Relaxed structures: PtNiAl2

Biaxial strain was applied to PtNiAl2 in the (100) plane. Positive strain is tensile. Indices refer to the conventional cell of the ordered crystal (Pmn21). The atoms and the rest of the lattice relaxed, so that the only stress is the imposed one.

PtNiAl2 (Pmn21), +0.5% biaxial strain in the (100) plane, relaxed in PBE (VASP):
{"group": "Pmn2_1", "cell": {"a": 4.124, "b": 5.244, "c": 5.231}, "sites": [["Al", "2a", 0, 0.4032, 0.1369], ["Al", "2a", 0, 0.9046, 0.3706], ["Ni", "2a", 0, 0.7968, 0.833], ["Pt", "2a", 0, 0.2953, 0.6595]]}

PtNiAl2 (Pmn21), +1% biaxial strain in the (100) plane, relaxed in PBE (VASP):
{"group": "Pmn2_1", "cell": {"a": 4.106, "b": 5.271, "c": 5.257}, "sites": [["Al", "2a", 0, 0.404, 0.1362], ["Al", "2a", 0, 0.906, 0.3715], ["Ni", "2a", 0, 0.7951, 0.8318], ["Pt", "2a", 0, 0.2938, 0.6605]]}

PtNiAl2 (Pmn21), +1.5% biaxial strain in the (100) plane, relaxed in PBE (VASP):
{"group": "Pmn2_1", "cell": {"a": 4.087, "b": 5.297, "c": 5.283}, "sites": [["Al", "2a", 0, 0.4047, 0.1353], ["Al", "2a", 0, 0.9073, 0.3726], ["Ni", "2a", 0, 0.7933, 0.8307], ["Pt", "2a", 0, 0.2924, 0.6614]]}

PtNiAl2 (Pmn21), +1.5% biaxial strain in the (100) plane, other dimensions held, relaxed in PBE (VASP):
{"group": "Pmn2_1", "cell": {"a": 4.143, "b": 5.297, "c": 5.283}, "sites": [["Al", "2a", 0, 0.4058, 0.1362], ["Al", "2a", 0, 0.9068, 0.3711], ["Ni", "2a", 0, 0.7937, 0.8313], ["Pt", "2a", 0, 0.2926, 0.6614]]}
